Computed properties of Ta2SiS2 (R-3m)

The starting structure is that of Nb2CS2 (R-3m), with Nb replaced by Ta and C replaced by Si.

Method
VASP relaxed the cell in PBE+D3(BJ), with PBE PAW potentials (Si, S, Ta_pv), a 450 eV cutoff, Gaussian smearing of 0.1 eV.

Computing times, on virtual CPUs of a shared server
Method | k-points | One run
PBE+D3(BJ) (VASP) | 11×11×11 | 2.3 min on 1 CPU
r2SCAN+rVV10 (VASP) | 11×11×11 | 5.1 min on 2 CPUs
One run is the wall time to compute the 5-atom cell from scratch, at fixed geometry with those k-points, plus any analysis of its bands, orbitals and charges, which differs between methods.

The density of states is a broadened average over interpolated bands, and can be 20% or more from the value at the Fermi level itself. The formation energy's elemental references include the S8 molecule.

Properties
Method | Formation energy (eV/atom) | Volume per atom (Å³) | Density of states at E_F (states/eV per atom)
PBE+D3(BJ) | −0.652 | 18.18 | 0.35

It has no band gap in PBE+D3(BJ), and the states at the Fermi level are mainly Ta d.

Structure
The crystal is trigonal (R-3m). Its primitive cell in POSCAR format:
Ta2SiS2
1.0
-1.7516 3.0338 0
1.7516 3.0338 0
-1.7516 -1.0113 -8.5529
Si S Ta
1 2 2
Direct
0 0 0
0.2186 0.5628 0.3441
0.7814 0.4372 0.6559
0.3901 0.2198 0.8296
0.6099 0.7802 0.1704